Relaxed structures: SnGe

A uniaxial stress strained SnGe along [010]. Positive strain is tensile. Indices refer to the conventional cell of the ordered crystal (Pmm2). On the cubic axes of the simpler crystal in which Ge and Sn aren't told apart, [010] is of the type <110>. The atoms and the rest of the lattice relaxed, so that the only stress is the imposed one.

SnGe (Pmm2), -1% uniaxial strain along [010], relaxed in PBE (GPAW):
{"group": "Pmm2", "cell": {"a": 4.347, "b": 4.388, "c": 12.488}, "sites": [["Ge", "1a", 0, 0, 0.496], ["Ge", "1a", 0, 0, 0.9955], ["Ge", "1b", 0, 0.5, 0.3874], ["Ge", "1d", 0.5, 0.5, 0.7457], ["Sn", "1b", 0, 0.5, 0.8712], ["Sn", "1c", 0.5, 0, 0.1204], ["Sn", "1c", 0.5, 0, 0.6219], ["Sn", "1d", 0.5, 0.5, 0.262]]}

SnGe (Pmm2), -2% uniaxial strain along [010], relaxed in PBE (GPAW):
{"group": "Pmm2", "cell": {"a": 4.303, "b": 4.392, "c": 12.536}, "sites": [["Ge", "1a", 0, 0, 0.4955], ["Ge", "1a", 0, 0, 0.9951], ["Ge", "1b", 0, 0.5, 0.3878], ["Ge", "1d", 0.5, 0.5, 0.7453], ["Sn", "1b", 0, 0.5, 0.8716], ["Sn", "1c", 0.5, 0, 0.1208], ["Sn", "1c", 0.5, 0, 0.6223], ["Sn", "1d", 0.5, 0.5, 0.2616]]}

SnGe (Pmm2), -3% uniaxial strain along [010], relaxed in PBE (GPAW):
{"group": "Pmm2", "cell": {"a": 4.259, "b": 4.396, "c": 12.585}, "sites": [["Ge", "1a", 0, 0, 0.495], ["Ge", "1a", 0, 0, 0.9947], ["Ge", "1b", 0, 0.5, 0.3883], ["Ge", "1d", 0.5, 0.5, 0.7448], ["Sn", "1b", 0, 0.5, 0.872], ["Sn", "1c", 0.5, 0, 0.1213], ["Sn", "1c", 0.5, 0, 0.6227], ["Sn", "1d", 0.5, 0.5, 0.2611]]}

SnGe (Pmm2), -3% uniaxial strain along [010], other dimensions held, relaxed in PBE (GPAW):
{"group": "Pmm2", "cell": {"a": 4.259, "b": 4.384, "c": 12.441}, "sites": [["Ge", "1a", 0, 0, 0.4951], ["Ge", "1a", 0, 0, 0.9947], ["Ge", "1b", 0, 0.5, 0.3884], ["Ge", "1d", 0.5, 0.5, 0.7448], ["Sn", "1b", 0, 0.5, 0.8719], ["Sn", "1c", 0.5, 0, 0.1212], ["Sn", "1c", 0.5, 0, 0.6226], ["Sn", "1d", 0.5, 0.5, 0.2613]]}
